Relaxed structures: AlBNP

Superlattices of AlBNP and AlBNAs were built with (0001) interfaces. Each has n planes of P and then n of As, and n was varied. Indices refer to the conventional cell of the ordered crystal (P3m1). Each stands free: its atoms and lattice relaxed, so the two kinds of layer share one in-plane lattice. The two pure crystals are given unstrained, in the same structure.

Al2B2N2AsP (P3m1), 2 + 2 superlattice, relaxed in PBE:
{"group": "P3m1", "cell": {"a": 3.221, "c": 21.572}, "sites": [["Al", "1a", 0, 0, 0.0093], ["Al", "1a", 0, 0, 0.2631], ["Al", "1a", 0, 0, 0.517], ["Al", "1a", 0, 0, 0.7631], ["As", "1a", 0, 0, 0.1474], ["As", "1a", 0, 0, 0.4012], ["B", "1c", "2/3", "1/3", 0.108], ["B", "1c", "2/3", "1/3", 0.3619], ["B", "1c", "2/3", "1/3", 0.6163], ["B", "1c", "2/3", "1/3", 0.8624], ["N", "1c", "2/3", "1/3", 0.0341], ["N", "1c", "2/3", "1/3", 0.288], ["N", "1c", "2/3", "1/3", 0.5419], ["N", "1c", "2/3", "1/3", 0.788], ["P", "1a", 0, 0, 0.6511], ["P", "1a", 0, 0, 0.8973]]}

Al2B2N2AsP (P3m1), 3 + 3 superlattice, relaxed in PBE:
{"group": "P3m1", "cell": {"a": 3.221, "c": 32.358}, "sites": [["Al", "1a", 0, 0, 0.0049], ["Al", "1a", 0, 0, 0.1741], ["Al", "1a", 0, 0, 0.3433], ["Al", "1a", 0, 0, 0.5126], ["Al", "1a", 0, 0, 0.6767], ["Al", "1a", 0, 0, 0.8408], ["As", "1a", 0, 0, 0.0969], ["As", "1a", 0, 0, 0.2662], ["As", "1a", 0, 0, 0.4354], ["B", "1c", "2/3", "1/3", 0.0707], ["B", "1c", "2/3", "1/3", 0.24], ["B", "1c", "2/3", "1/3", 0.4092], ["B", "1c", "2/3", "1/3", 0.5788], ["B", "1c", "2/3", "1/3", 0.7429], ["B", "1c", "2/3", "1/3", 0.907], ["N", "1c", "2/3", "1/3", 0.0214], ["N", "1c", "2/3", "1/3", 0.1907], ["N", "1c", "2/3", "1/3", 0.3599], ["N", "1c", "2/3", "1/3", 0.5292], ["N", "1c", "2/3", "1/3", 0.6933], ["N", "1c", "2/3", "1/3", 0.8574], ["P", "1a", 0, 0, 0.602], ["P", "1a", 0, 0, 0.7661], ["P", "1a", 0, 0, 0.9302]]}
